Sc3FeSe6 (R-3)

Sc3FeSe6 was modelled from Sc3VO6 (R-3) by replacing V by Fe, then replacing O by Se.

Our DFT code relaxed the cell in r2SCAN, with our DFT code's soft PAW datasets, plane waves to 500 eV, Gaussian smearing of 0.1 eV. That geometry also served for the hybrid HSE06 (VASP). A copy was also relaxed with PBEsol (our DFT code).

Computing times, on virtual CPUs of a shared AMD EPYC server
Method | k-points | One run
r2SCAN (our DFT code) | 4×4×4 | 2.1 min on 2 CPUs
PBEsol (our DFT code) | 4×4×4 | 78 s on 2 CPUs
r2SCAN (our DFT code, second run) | 4×4×4 | 1.7 min on 2 CPUs
HLE17 (VASP) | 4×4×4 | not given
HSE06 (VASP) | 2×2×2 | not given
HSE03 (VASP) | 2×2×2 | not given
One run is the wall time to compute the 20-atom cell from scratch, at fixed geometry with those k-points, plus any analysis of its bands, orbitals and charges, which differs between methods.

The density of states is a broadened average over interpolated bands, and can be 20% or more from the value at the Fermi level itself. Bulk Sc3FeSe6 was computed with parallel spins. At its relaxed geometry under PBEsol, one antiparallel start ends within 15 meV per magnetic atom, so the true order is left open. That test may not hold for r2SCAN, which finds much larger moments. A review of the runs doubts the spin moment per atom and band gap from HSE06 (VASP) and HSE03 (VASP), as the run may have ended in a false, metastable or unconverged electronic or spin state.

Trigonal, R-3 (No. 148, hexagonal axes), with a = 11.102 Å, c = 13.460 Å
Se 18f (0.0156, 0.2029, 0.3959), 18f (0.1919, 0.1601, 0.1196)
Sc 18f (0.0548, 0.2733, 0.2022)
Fe 3a (0, 0, 0), 3b (0, 0, 1/2)

Property | Method and value
Band gap (eV) | r2SCAN gives 0.32, HSE06 gives 0.00, PBEsol gives 0.00
Formation energy (eV/atom) | r2SCAN gives −1.452, PBEsol gives −1.209
Spin moment per atom (μB) | r2SCAN gives 0.50, HSE06 gives 0.40, PBEsol gives 0.30
Volume per atom (Å³) | r2SCAN gives 23.94, PBEsol gives 22.36
Bulk modulus (GPa) | r2SCAN gives 65, PBEsol gives 61
Density of states within 0.4 eV of E_F (states/eV per atom) | PBEsol gives 0.45

In r2SCAN the valence edge is mainly Se p; the conduction edge is mainly Fe d. Local-orbital LDA in the program CP2K has no result, as it didn't converge within the allowed steps. PBEsol+DMFT in the program w2dynamics has no result, as it moved more charge than its fixed density allows.